Crystal record: ZrTiClF5 (I4mm)

ZrTiClF5 was built from ZrTiF6 (Fm-3m) by replacing 16.7% of the F by Cl in an ordered pattern.

Structure relaxed by r2SCAN in our DFT code. Relaxed separately: the hybrid HSE06 (our DFT code), PBEsol (our DFT code) and the machine-learned potential SevenNet-l3i5.

Computing times, on virtual CPUs of a shared AMD EPYC server
Method | k-points | One run
r2SCAN (our DFT code) | 8×8×8 | 3 min on 1 CPU
r2SCAN (GPAW) | 8×8×8 | not given
PBEsol (our DFT code) | 8×8×8 | 75 s on 1 CPU
r2SCAN (our DFT code, second run) | 8×8×8 | 95 s on 1 CPU
HSE06 (our DFT code) | 7×7×7 | 2.2 min on 8 CPUs
HSE06 (VASP) | 6×6×6 | not given
SevenNet-l3i5 | n/a | under 1 s on 1 CPU
PBEsol+DMFT (w2dynamics) | 8×8×8 | not given
One run is the wall time to compute the 8-atom cell from scratch, at fixed geometry with those k-points, plus any analysis of its bands, orbitals and charges, which differs between methods. HSE06 (VASP) takes its exact exchange from every second k-point along each axis. DMFT's k-points and times are for primitive cells, which can have fewer atoms, and one run covers its bands and all the iterations of its loop.

The density of states is a broadened average over interpolated bands, and can be 20% or more from the value at the Fermi level itself. Bulk ZrTiClF5 was computed with parallel spins. At its relaxed geometry under PBEsol, the lower of two antiparallel starts ends about 20 meV per magnetic atom lower, so the moment, gap and stability given are not the ground state's.

Property | r2SCAN | HSE06 | PBEsol | SevenNet-l3i5
Band gap (eV) | 0.26 | 1.96 | 0.00 | n/a
Formation energy (eV/atom) | −3.394 | −3.365 | −3.077 | −3.090
Spin moment per atom (μB) | 0.25 | 0.25 | 0.25 | n/a
Volume per atom (Å³) | 19.05 | 19.39 | 18.42 | 18.93
Density of states within 0.4 eV of E_F (states/eV per atom) | n/a | n/a | 0.44 | n/a

The r2SCAN gap is so narrow that the bands may be crossed or inverted. Dynamical mean-field theory (PBEsol+DMFT in w2dynamics; U = 4.6 eV and J = 0.57 eV on Ti d; a static U of 4 eV on Cl p and 12 eV on F p) describes the paramagnet at 600 K. Such results depend on U and J, and a gap is typically 0.6 eV off. The paramagnet is an insulator, whose states are 93% Ti d just below the gap and 15% just above. It has a gap of about 1.9 eV and unscreened d moments of up to 1.9 μB.

At 0 K, r2SCAN finds it unstable in this magnetic order.

The crystal is tetragonal (I4mm). Its primitive cell in POSCAR format:
ZrTiClF5
1.0
0 4.0743 4.0743
4.5899 0 4.0743
4.5899 4.0743 0
Cl F Ti Zr
1 5 1 1
Direct
0.7509 0.2491 0.2491
0.2407 0.7593 0.7593
0.2493 0.7507 0.2464
0.7536 0.2464 0.7507
0.2493 0.2464 0.7507
0.7536 0.7507 0.2464
0.4827 0.5173 0.5173
0.02 0.98 0.98